Relaxed structures: Pb4MgSe2Te3

In Pb4MgSe2Te3, every Mg atom was replaced by Mn, Cu, Pt or Hg. Each began in the structure of Pb4MgSe2Te3, and the atoms and the lattice relaxed within its symmetry.

Pb4MgSe2Te3 (I4mm), relaxed in r2SCAN:
{"group": "I4mm", "cell": {"a": 4.467, "c": 31.409}, "sites": [["Mg", "2a", 0, 0, 0.6941], ["Pb", "2a", 0, 0, 0.1039], ["Pb", "2a", 0, 0, 0.3012], ["Pb", "2a", 0, 0, 0.498], ["Pb", "2a", 0, 0, 0.898], ["Se", "2a", 0, 0, 0.4024], ["Se", "2a", 0, 0, 0.6088], ["Te", "2a", 0, 0, 0.2017], ["Te", "2a", 0, 0, 0.7923], ["Te", "2a", 0, 0, 0.9997]]}

Pb4MnSe2Te3 (I4mm), spin-polarized, not the ground state, unstable to distortion according to a learned potential, relaxed in PBEsol:
{"group": "I4mm", "cell": {"a": 4.386, "c": 30.746}, "sites": [["Mn", "2a", 0, 0, 0.6945], ["Pb", "2a", 0, 0, 0.1037], ["Pb", "2a", 0, 0, 0.3031], ["Pb", "2a", 0, 0, 0.5018], ["Pb", "2a", 0, 0, 0.8964], ["Se", "2a", 0, 0, 0.4028], ["Se", "2a", 0, 0, 0.6098], ["Te", "2a", 0, 0, 0.2016], ["Te", "2a", 0, 0, 0.7877], ["Te", "2a", 0, 0, 0.9986]]}

Pb4MnSe2Te3 (I4mm), spin-polarized, not the ground state, unstable to distortion according to a learned potential, relaxed in r2SCAN+rVV10:
{"group": "I4mm", "cell": {"a": 4.426, "c": 31.045}, "sites": [["Mn", "2a", 0, 0, 0.6946], ["Pb", "2a", 0, 0, 0.1038], ["Pb", "2a", 0, 0, 0.3021], ["Pb", "2a", 0, 0, 0.5002], ["Pb", "2a", 0, 0, 0.8971], ["Se", "2a", 0, 0, 0.4025], ["Se", "2a", 0, 0, 0.6092], ["Te", "2a", 0, 0, 0.2014], ["Te", "2a", 0, 0, 0.7899], ["Te", "2a", 0, 0, 0.9991]]}

Pb4CuSe2Te3 (I4mm), unstable to distortion according to a learned potential, relaxed in PBEsol:
{"group": "I4mm", "cell": {"a": 4.338, "c": 30.386}, "sites": [["Cu", "2a", 0, 0, 0.6941], ["Pb", "2a", 0, 0, 0.1034], ["Pb", "2a", 0, 0, 0.3045], ["Pb", "2a", 0, 0, 0.5076], ["Pb", "2a", 0, 0, 0.8947], ["Se", "2a", 0, 0, 0.4056], ["Se", "2a", 0, 0, 0.6129], ["Te", "2a", 0, 0, 0.2016], ["Te", "2a", 0, 0, 0.7799], ["Te", "2a", 0, 0, 0.9957]]}

Pb4CuSe2Te3 (I4mm), unstable to distortion according to a learned potential, relaxed in r2SCAN+rVV10:
{"group": "I4mm", "cell": {"a": 4.381, "c": 30.576}, "sites": [["Cu", "2a", 0, 0, 0.6944], ["Pb", "2a", 0, 0, 0.1042], ["Pb", "2a", 0, 0, 0.3034], ["Pb", "2a", 0, 0, 0.5066], ["Pb", "2a", 0, 0, 0.8957], ["Se", "2a", 0, 0, 0.4048], ["Se", "2a", 0, 0, 0.612], ["Te", "2a", 0, 0, 0.2014], ["Te", "2a", 0, 0, 0.7812], ["Te", "2a", 0, 0, 0.9963]]}

Pb4PtSe2Te3 (I4mm), unstable to distortion according to a learned potential, relaxed in PBEsol:
{"group": "I4mm", "cell": {"a": 4.289, "c": 30.826}, "sites": [["Pb", "2a", 0, 0, 0.1017], ["Pb", "2a", 0, 0, 0.3065], ["Pb", "2a", 0, 0, 0.5073], ["Pb", "2a", 0, 0, 0.8951], ["Pt", "2a", 0, 0, 0.6947], ["Se", "2a", 0, 0, 0.409], ["Se", "2a", 0, 0, 0.6136], ["Te", "2a", 0, 0, 0.2006], ["Te", "2a", 0, 0, 0.778], ["Te", "2a", 0, 0, 0.9935]]}

Pb4PtSe2Te3 (I4mm), unstable to distortion according to a learned potential, relaxed in r2SCAN+rVV10:
{"group": "I4mm", "cell": {"a": 4.332, "c": 30.985}, "sites": [["Pb", "2a", 0, 0, 0.1027], ["Pb", "2a", 0, 0, 0.3049], ["Pb", "2a", 0, 0, 0.5057], ["Pb", "2a", 0, 0, 0.8962], ["Pt", "2a", 0, 0, 0.6951], ["Se", "2a", 0, 0, 0.4081], ["Se", "2a", 0, 0, 0.6136], ["Te", "2a", 0, 0, 0.2006], ["Te", "2a", 0, 0, 0.7787], ["Te", "2a", 0, 0, 0.9944]]}

Pb4HgSe2Te3 (I4mm), unstable to distortion according to a learned potential, relaxed in PBEsol:
{"group": "I4mm", "cell": {"a": 4.396, "c": 31.306}, "sites": [["Hg", "2a", 0, 0, 0.6949], ["Pb", "2a", 0, 0, 0.1016], ["Pb", "2a", 0, 0, 0.305], ["Pb", "2a", 0, 0, 0.5024], ["Pb", "2a", 0, 0, 0.8983], ["Se", "2a", 0, 0, 0.4014], ["Se", "2a", 0, 0, 0.5997], ["Te", "2a", 0, 0, 0.2012], ["Te", "2a", 0, 0, 0.7958], ["Te", "2a", 0, 0, 0.9996]]}

Pb4HgSe2Te3 (I4mm), unstable to distortion according to a learned potential, relaxed in r2SCAN+rVV10:
{"group": "I4mm", "cell": {"a": 4.417, "c": 31.743}, "sites": [["Hg", "2a", 0, 0, 0.6966], ["Pb", "2a", 0, 0, 0.1012], ["Pb", "2a", 0, 0, 0.3056], ["Pb", "2a", 0, 0, 0.504], ["Pb", "2a", 0, 0, 0.8986], ["Se", "2a", 0, 0, 0.3998], ["Se", "2a", 0, 0, 0.598], ["Te", "2a", 0, 0, 0.2001], ["Te", "2a", 0, 0, 0.7971], ["Te", "2a", 0, 0, 0.999]]}
